Crystal record: Ag2InScO4 (P-3m1)

This crystal was built from Cu2InAlO4 (P-3m1; itself made from CuInO2 by substitution) by replacing Al by Sc, then replacing Cu by Ag.

VASP relaxed the cell in PBEsol, with PBE PAW potentials (O, Sc_sv, Ag, In_d), a 520 eV cutoff, Gaussian smearing of 0.02 eV. That geometry also served for G0W0@PBE (VASP). A copy was also relaxed with the machine-learned potential MACE-MPA-0.

The G0W0@PBE k-mesh misses a band edge, which was reached by a step of 0.17 eV along the PBEsol bands.

Property | Method and value
Band gap (eV) | PBEsol gives 0.77, G0W0@PBE gives 1.95
Formation energy (eV/atom) | PBEsol gives −1.724, MACE-MPA-0 gives −1.799
Volume per atom (Å³) | PBEsol gives 14.10, MACE-MPA-0 gives 14.86
Mean static permittivity | PBEsol gives 11.3
Bulk modulus (GPa) | PBEsol gives 131, MACE-MPA-0 gives 107
Harmonic-mean electron mass (m_e) | PBEsol gives 0.379

In PBEsol the gap is indirect; the valence edge is mainly Ag d and O p; the conduction edge is mainly In s, Ag d and O s.

At 0 K, PBEsol finds no imaginary vibration at the zone centre.

The crystal is trigonal (P-3m1). Its primitive cell in POSCAR format:
Ag2InScO4
1.0
1.6194 -2.8049 0
1.6194 2.8049 0
0 0 12.4185
O Sc Ag In
4 1 2 1
Direct
0.6667 0.3333 0.0806
0.3333 0.6667 0.5887
0.6667 0.3333 0.4113
0.3333 0.6667 0.9194
0 0 0
0.3333 0.6667 0.7547
0.6667 0.3333 0.2453
0 0 0.5

Sc has 6 O at 2.12 Å; In has 6 O at 2.17 Å.

Computing times, on virtual CPUs of a shared server
Method | k-points | One run
PBEsol (VASP) | 9×9×2 | not given
SCAN (GPAW) | 9×9×2 | 3.8 min on 4 CPUs
HSE06 (PySCF) | 5×5×1 | not given
G0W0@PBE (VASP) | 4×4×1 | not given
MACE-MPA-0 | n/a | under 1 s on 1 CPU
One run is the wall time to compute the 8-atom cell from scratch, at fixed geometry with those k-points, plus any analysis of its bands, orbitals and charges, which differs between methods.